Relaxed structures: ScSb3SeTe5

In a sheet of ScSb3SeTe5, a fraction x of the Se atoms was replaced by S. Every composition used one cell of 20 atoms with 2 of these sites, and the atoms and the in-plane lattice relaxed.

A sheet of ScSb3SeTe5, relaxed in PBEsol (VASP):
20
Lattice="7.3831 -0.0358 0 -2.2455 7.8648 0 0 0 20.3764" pbc="T T F"
Te 5.816 1.635 6.453
Te 4.694 5.567 6.453
Te 2.839 0.806 6.807
Te 1.717 4.738 6.807
Sb 0.379 0.094 8.193
Sb -0.744 4.027 8.193
Sc 3.722 3.186 8.303
Sc 2.599 7.119 8.303
Te 1.25 2.472 9.838
Te 0.128 6.404 9.838
Se 4.883 1.382 10.178
Se 3.76 5.315 10.178
Sb 2.908 0.814 11.864
Sb 1.786 4.746 11.864
Sb 5.92 3.817 12.073
Sb 4.797 7.75 12.073
Te 3.582 3.138 13.531
Te 2.459 7.07 13.531
Te 0.002 2.139 13.857
Te -1.121 6.071 13.857

A sheet of Sc2Sb6SeSTe10, relaxed in PBEsol (VASP):
20
Lattice="7.3832 -0.0313 0 -2.2408 7.8382 0 0 0 20.5092" pbc="T T F"
Te 5.792 1.61 6.549
Te 4.692 5.564 6.533
Te 2.798 0.794 6.909
Te 1.79 4.74 6.928
Sb -0.766 4.003 8.224
Sb 0.362 0.091 8.317
Sc 3.734 3.115 8.456
Sc 2.573 7.153 8.459
Te 1.208 2.475 9.945
Te 0.095 6.349 9.942
S 4.812 1.361 10.221
Se 3.772 5.3 10.279
Sb 2.966 0.832 11.84
Sb 1.816 4.737 11.98
Sb 5.936 3.811 12.137
Sb 4.835 7.744 12.15
Te 3.613 3.106 13.603
Te 2.482 7.087 13.594
Te 0.024 2.146 13.945
Te -1.11 6.05 13.918

A sheet of ScSb3STe5, relaxed in PBEsol (VASP):
20
Lattice="7.3879 -0.027 0 -2.2376 7.8084 0 0 0 20.4857" pbc="T T F"
Te 5.79 1.613 6.541
Te 4.671 5.517 6.541
Te 2.867 0.806 6.932
Te 1.748 4.71 6.932
Sb 0.347 0.076 8.256
Sb -0.772 3.98 8.256
Sc 3.714 3.164 8.508
Sc 2.595 7.068 8.508
Te 1.182 2.433 9.949
Te 0.063 6.338 9.949
S 4.823 1.36 10.228
S 3.704 5.264 10.228
Sb 2.994 0.831 11.863
Sb 1.875 4.735 11.863
Sb 5.967 3.822 12.106
Sb 4.848 7.726 12.106
Te 3.635 3.136 13.569
Te 2.516 7.041 13.569
Te 0.027 2.145 13.897
Te -1.092 6.049 13.897
